Relaxed structures: CoNiSi4

Films of CoNiSi4 with (11-20) faces were cut to different thicknesses. Each has the bulk's composition, and bare surfaces. Indices refer to the conventional cell of the ordered crystal (R-3m). On the cubic axes of the simpler crystal in which Co and Ni aren't told apart, (11-20) is of the type {110}. The in-plane lattice was held at the bulk's, and all atoms relaxed.

The (11-20) surface of CoNiSi4 (R-3m), 5.7 Å film, relaxed in PBEsol (GPAW):
18
Lattice="6.5494 -0.0016 0 -2.1794 6.1726 0 0 0 16.7704" pbc="T T F"
Co 3.275 -0.001 6.513
Si 5.465 0.737 6.468
Si 3.255 2.3 6.516
Ni -1.09 3.086 6.528
Si 1.116 3.871 6.516
Si -1.095 5.434 6.468
Ni 0 0 8.385
Si 2.216 0.756 8.385
Si 0.019 2.308 8.385
Co 2.185 3.086 8.385
Si 4.351 3.863 8.385
Si 2.154 5.415 8.385
Ni -1.09 3.086 10.242
Co 3.275 -0.001 10.257
Si 5.465 0.737 10.302
Si 3.255 2.3 10.254
Si 1.116 3.871 10.254
Si -1.095 5.434 10.302

The (11-20) surface of CoNiSi4 (R-3m), 7.5 Å film, relaxed in PBEsol (GPAW):
24
Lattice="6.5494 -0.0016 0 -2.1794 6.1726 0 0 0 18.6555" pbc="T T F"
Ni -1.09 3.086 6.44
Co 3.275 -0.001 6.46
Si 5.507 0.7 6.483
Si 3.201 2.331 6.476
Si 1.169 3.84 6.476
Si -1.137 5.471 6.483
Si 2.23 0.768 8.334
Si 0.026 2.323 8.303
Si 4.344 3.848 8.303
Si 2.141 5.403 8.334
Co 2.185 3.086 8.431
Ni 0 0 8.488
Co 3.275 -0.001 10.224
Ni -1.09 3.086 10.168
Si 3.23 2.317 10.321
Si 1.14 3.854 10.321
Si 5.434 0.762 10.352
Si -1.064 5.409 10.352
Ni 0 0 12.216
Si 2.259 0.754 12.179
Si -0.047 2.384 12.172
Co 2.185 3.086 12.195
Si 4.417 3.787 12.172
Si 2.111 5.417 12.179
